Relaxed structures: PbO2

In PbO2, one Pb atom in 8 was replaced by Ti, Cu or Te. All runs used one cell of 24 atoms, in which the atoms and the lattice relaxed.

Ti substituting for Pb in PbO2 (Pnma), 1 in 8, relaxed in r2SCAN:
24
Lattice="0.0932 3.4842 5.5898 0.0932 -3.4842 5.5898 8.0059 0 0.1355" pbc="T T T"
O 1.205 -0.695 1.922
Pb 5.361 0.871 2.063
O 3.154 0.871 2.335
O 4.923 -0.935 3.499
O 6.939 0.871 3.571
Pb 2.713 -0.852 3.708
Pb 6.803 -0.899 4.85
Pb 6.803 2.641 4.85
O 0.954 -0.941 4.939
O 0.954 2.683 4.939
O 3.011 0.871 5.074
O 2.856 -2.613 5.202
O 7.336 -2.613 6.296
O 7.253 0.871 6.284
Ti 1.433 -2.613 6.429
O 5.199 -0.87 6.354
O 5.199 2.612 6.354
Pb 1.388 0.871 6.477
O 1.298 -1.047 7.512
Pb 5.444 0.871 7.661
O 3.124 0.871 7.987
O 5.016 -0.807 9.089
O 7.136 0.871 9.091
Pb 2.806 -0.89 9.298

Ti substituting for Pb in PbO2 (Pnma), 1 in 8, relaxed in PBEsol:
24
Lattice="0.0743 3.48 5.5957 0.0743 -3.48 5.5957 8.0235 0 0.1083" pbc="T T T"
O 1.2 -0.697 1.92
Pb 5.368 0.87 2.054
O 3.132 0.87 2.302
O 4.921 -0.92 3.487
O 6.969 0.87 3.551
Pb 2.697 -0.85 3.692
Pb 6.797 -0.898 4.846
Pb 6.797 2.638 4.846
O 0.945 -0.943 4.961
O 0.945 2.683 4.961
O 3.018 0.87 5.058
O 2.84 -2.61 5.191
O 7.342 -2.61 6.288
O 5.173 -0.874 6.339
O 7.238 0.87 6.273
O 5.173 2.614 6.339
Ti 1.431 -2.61 6.434
Pb 1.377 0.87 6.457
O 1.274 -1.043 7.516
Pb 5.428 0.87 7.655
O 3.113 0.87 7.973
O 4.995 -0.82 9.083
O 7.122 0.87 9.082
Pb 2.772 -0.89 9.288

Cu substituting for Pb in PbO2 (Pnma), 1 in 8, spin-polarized, relaxed in r2SCAN:
24
Lattice="0.1963 3.4171 5.547 0.1963 -3.4171 5.547 8.283 0 0.2921" pbc="T T T"
O 1.159 -0.504 1.854
Pb 5.477 0.854 2.028
O 3.463 0.854 2.765
O 7.172 0.854 3.456
O 5.278 -1.034 3.582
Pb 3.124 -0.858 4.094
O 1.096 -1.179 4.81
Pb 7.218 -0.869 4.758
Pb 7.218 2.577 4.758
O 1.096 2.887 4.81
O 2.989 0.854 5.416
O 3.234 -2.563 5.514
Cu 1.284 -2.563 6.095
O 7.662 0.854 6.127
O 7.439 -2.563 6.167
O 5.461 -0.794 6.315
O 5.461 2.502 6.315
Pb 1.363 0.854 6.915
O 1.356 -1.205 7.401
Pb 5.798 0.854 7.6
O 3.248 0.854 8.239
O 7.715 0.854 8.844
O 5.475 -0.675 9.129
Pb 3.32 -0.85 9.641

Cu substituting for Pb in PbO2 (Pnma), 1 in 8, spin-polarized, relaxed in PBEsol:
24
Lattice="0.1444 3.3963 5.5394 0.1444 -3.3963 5.5394 8.3997 0 0.2102" pbc="T T T"
O 1.279 -0.548 1.911
Pb 5.62 0.849 2.113
O 3.499 0.849 2.479
O 5.248 -0.952 3.557
O 7.321 0.849 3.551
Pb 2.95 -0.846 3.753
Pb 7.195 -0.881 4.847
Pb 7.195 2.579 4.847
O 1.035 -1.108 4.905
O 1.035 2.806 4.905
O 2.995 0.849 5.124
O 3.159 -2.547 5.202
Cu 1.324 -2.547 6.135
O 7.721 0.849 6.237
O 7.563 -2.547 6.291
O 5.513 -0.796 6.311
O 5.513 2.494 6.311
Pb 1.43 0.849 6.596
O 1.423 -1.15 7.45
Pb 5.822 0.849 7.651
O 3.309 0.849 7.929
O 7.63 0.849 8.973
O 5.392 -0.746 9.096
Pb 3.094 -0.853 9.292

Te substituting for Pb in PbO2 (Pnma), 1 in 8, relaxed in r2SCAN:
24
Lattice="0.1557 3.5795 5.6222 0.1557 -3.5795 5.6222 8.2195 0 0.2254" pbc="T T T"
O 1.128 -0.494 1.917
Pb 5.375 0.895 1.9
O 3.489 0.895 2.889
O 6.928 0.895 3.441
O 5.197 -1.207 3.535
Pb 3.107 -0.874 4.141
Pb 7.107 -0.884 4.684
Pb 7.107 2.673 4.684
O 1.051 -1.28 4.844
O 2.797 0.895 5.479
O 3.097 -2.685 5.691
O 7.651 0.895 6.081
O 7.478 -2.685 6.222
Te 1.23 -2.685 6.255
O 5.477 -0.833 6.313
O 5.477 2.623 6.313
Pb 1.272 0.895 7.085
O 1.284 -1.296 7.539
Pb 5.787 0.895 7.584
O 2.993 0.895 8.441
O 7.673 0.895 8.837
O 5.352 -0.582 9.157
Pb 3.263 -0.916 9.763
O 1.206 -0.51 10.466

Te substituting for Pb in PbO2 (Pnma), 1 in 8, relaxed in PBEsol:
24
Lattice="0.2322 3.545 5.6486 0.2322 -3.545 5.6486 8.3442 0 0.3349" pbc="T T T"
O 1.214 -0.502 1.942
Pb 5.564 0.886 2.131
O 3.526 0.886 2.796
O 5.297 -1.114 3.63
O 7.17 0.886 3.612
Pb 3.138 -0.863 4.079
O 1.105 -1.235 4.88
Pb 7.244 -0.894 4.869
Pb 7.244 2.667 4.869
O 1.105 3.008 4.88
O 2.925 0.886 5.438
O 3.191 -2.659 5.629
Te 1.347 -2.659 6.278
O 7.819 0.886 6.28
O 7.705 -2.659 6.433
O 5.667 -0.862 6.479
O 5.667 2.635 6.479
Pb 1.404 0.886 7.048
O 1.446 -1.271 7.591
Pb 5.995 0.886 7.752
O 3.186 0.886 8.414
O 7.845 0.886 9.069
O 5.529 -0.659 9.279
Pb 3.37 -0.909 9.728
